Relaxed structures: Mo3Te4

In Mo3Te4, one Te atom in 16 (3-fold site) was replaced by B or N. All runs used one cell of 28 atoms, in which the atoms and the lattice relaxed.

B substituting for Te (3-fold site) in Mo3Te4 (R-3), 1 in 16, relaxed in r2SCAN:
{"group": "R3", "cell": {"a": 10.321, "c": 24.067}, "sites": [["B", "3a", 0, 0, 0.1497], ["Mo", "9b", 0.0106, 0.1538, 0.2951], ["Mo", "9b", 0.0121, 0.155, 0.7954], ["Mo", "9b", 0.1565, 0.1399, 0.7012], ["Mo", "9b", 0.167, 0.15, 0.2013], ["Te", "3a", 0, 0, 0.3893], ["Te", "3a", 0, 0, 0.6072], ["Te", "3a", 0, 0, 0.8894], ["Te", "9b", 0.005, 0.3697, 0.3721], ["Te", "9b", 0.0066, 0.3715, 0.872], ["Te", "9b", 0.0337, 0.6935, 0.9598], ["Te", "9b", 0.0345, 0.6934, 0.458]]}

B substituting for Te (3-fold site) in Mo3Te4 (R-3), 1 in 16, relaxed in PBEsol:
{"group": "R3", "cell": {"a": 10.04, "c": 23.739}, "sites": [["B", "3a", 0, 0, 0.1456], ["Mo", "9b", 0.0148, 0.1598, 0.2965], ["Mo", "9b", 0.0166, 0.161, 0.7965], ["Mo", "9b", 0.1625, 0.1417, 0.7004], ["Mo", "9b", 0.1704, 0.1506, 0.1999], ["Te", "3a", 0, 0, 0.3911], ["Te", "3a", 0, 0, 0.6059], ["Te", "3a", 0, 0, 0.891], ["Te", "9b", 0.0017, 0.6348, 0.6253], ["Te", "9b", 0.0022, 0.6336, 0.1238], ["Te", "9b", 0.0377, 0.335, 0.2065], ["Te", "9b", 0.0395, 0.3383, 0.7066]]}

B substituting for Te (3-fold site) in Mo3Te4 (R-3), 1 in 16, relaxed in r2SCAN+SOC:
{"group": "R3", "cell": {"a": 10.346, "c": 24.001}, "sites": [["B", "3a", 0, 0, 0.1494], ["Mo", "9b", 0.0109, 0.1536, 0.2951], ["Mo", "9b", 0.0122, 0.1548, 0.7953], ["Mo", "9b", 0.156, 0.1398, 0.7012], ["Mo", "9b", 0.1666, 0.1492, 0.2012], ["Te", "3a", 0, 0, 0.3896], ["Te", "3a", 0, 0, 0.6068], ["Te", "3a", 0, 0, 0.8896], ["Te", "9b", 0.0055, 0.3706, 0.3716], ["Te", "9b", 0.0071, 0.3724, 0.8716], ["Te", "9b", 0.0346, 0.6937, 0.9603], ["Te", "9b", 0.0354, 0.6937, 0.4585]]}

N substituting for Te (3-fold site) in Mo3Te4 (R-3), 1 in 16, relaxed in r2SCAN:
{"group": "R3", "cell": {"a": 10.37, "c": 23.934}, "sites": [["Mo", "9b", 0.0084, 0.1522, 0.2946], ["Mo", "9b", 0.0125, 0.1543, 0.795], ["Mo", "9b", 0.1551, 0.14, 0.701], ["Mo", "9b", 0.1655, 0.1468, 0.2007], ["N", "3a", 0, 0, 0.1571], ["Te", "3a", 0, 0, 0.3892], ["Te", "3a", 0, 0, 0.6061], ["Te", "3a", 0, 0, 0.8902], ["Te", "9b", 0.0051, 0.3704, 0.3716], ["Te", "9b", 0.0066, 0.3705, 0.871], ["Te", "9b", 0.0326, 0.6882, 0.9597], ["Te", "9b", 0.0374, 0.6969, 0.459]]}

N substituting for Te (3-fold site) in Mo3Te4 (R-3), 1 in 16, relaxed in PBEsol:
{"group": "R3", "cell": {"a": 10.11, "c": 23.535}, "sites": [["Mo", "9b", 0.0126, 0.1582, 0.2957], ["Mo", "9b", 0.0172, 0.1603, 0.7963], ["Mo", "9b", 0.1607, 0.1412, 0.7001], ["Mo", "9b", 0.168, 0.1475, 0.1991], ["N", "3a", 0, 0, 0.1533], ["Te", "3a", 0, 0, 0.3913], ["Te", "3a", 0, 0, 0.6043], ["Te", "3a", 0, 0, 0.8922], ["Te", "9b", 0.002, 0.6287, 0.1249], ["Te", "9b", 0.0324, 0.6967, 0.959], ["Te", "9b", 0.0373, 0.3355, 0.2056], ["Te", "9b", 0.0393, 0.3365, 0.7057]]}

N substituting for Te (3-fold site) in Mo3Te4 (R-3), 1 in 16, relaxed in r2SCAN+SOC:
{"group": "R3", "cell": {"a": 10.381, "c": 23.924}, "sites": [["Mo", "9b", 0.0088, 0.1523, 0.2945], ["Mo", "9b", 0.0124, 0.1542, 0.7949], ["Mo", "9b", 0.1548, 0.14, 0.7011], ["Mo", "9b", 0.1647, 0.1467, 0.2007], ["N", "3a", 0, 0, 0.1568], ["Te", "3a", 0, 0, 0.3892], ["Te", "3a", 0, 0, 0.6061], ["Te", "3a", 0, 0, 0.8902], ["Te", "9b", 0.0057, 0.3706, 0.3713], ["Te", "9b", 0.0069, 0.3706, 0.8708], ["Te", "9b", 0.0333, 0.689, 0.9599], ["Te", "9b", 0.0376, 0.6966, 0.4592]]}
